YNi2Zn (P63/mmc)

YNi2Zn was modelled from YNi2Ga (P63/mmc) by replacing Ga by Zn.

Structure relaxed by r2SCAN in our DFT code. Also run on that structure: the hybrid HSE06 (our DFT code). Relaxed separately: PBEsol (our DFT code) and the machine-learned potential SevenNet-0.

Computing times, on virtual CPUs of a shared Intel Xeon server
Method | k-points | One run
r2SCAN (our DFT code) | 11×11×4 | 87 s on 1 CPU
PBEsol (our DFT code) | 11×11×4 | 58 s on 1 CPU
LAK (VASP) | 11×11×4 | not given
HSE06 (our DFT code) | 9×9×3 | 53 s on 6 CPUs
SevenNet-0 | n/a | under 1 s on 1 CPU
One run is the wall time to compute the 8-atom cell from scratch, at fixed geometry with those k-points, plus any analysis of its bands, orbitals and charges, which differs between methods.

The properties listed below are for a state with no moment on Ni. The resistivity is only the part that phonons cause in a perfect, ordered crystal, by the Boltzmann equation with harmonic phonons and no thermal expansion. In tests, half of 74 compounds measured 1.1 to 2 times r2SCAN's value, or 1.2 to 2.1 times PBEsol's, in part from their defects. A quarter measured more, carbides often several times as much, and a few about a third less than was computed. The mean over directions is the inverse of the mean conductivity, and is near a polycrystal's value. HSE06 tends to make a metal's bands too wide and its moments too large, so a GGA is often nearer to measurement. The density of states is a broadened average over interpolated bands, and can be 20% or more from the value at the Fermi level itself.

The crystal is hexagonal, P63/mmc (No. 194), with a = 4.107 Å, c = 8.856 Å. Its sites are Ni 4f (2/3, 1/3, 0.058); Zn 2a (0, 0, 0); Y 2c (1/3, 2/3, 1/4).

Property | r2SCAN | HSE06 | PBEsol | SevenNet-0
Formation energy (eV/atom) | −0.389 | n/a | −0.401 | −0.416
Volume per atom (Å³) | 16.17 | n/a | 15.76 | 16.29
Resistivity from phonons at 300 K (mean over directions), in μΩ cm | 18.0 | n/a | 18.1 | n/a
Bulk modulus (GPa) | n/a | n/a | 99 | 100
Density of states at E_F (states/eV per atom) | 0.53 | 0.42 | 0.55 | n/a
Shear modulus (GPa) | n/a | n/a | 43 | 29

It has no band gap in r2SCAN. It has none in HSE06 either.

At 0 K, r2SCAN finds no imaginary vibration in a supercell of 256 atoms.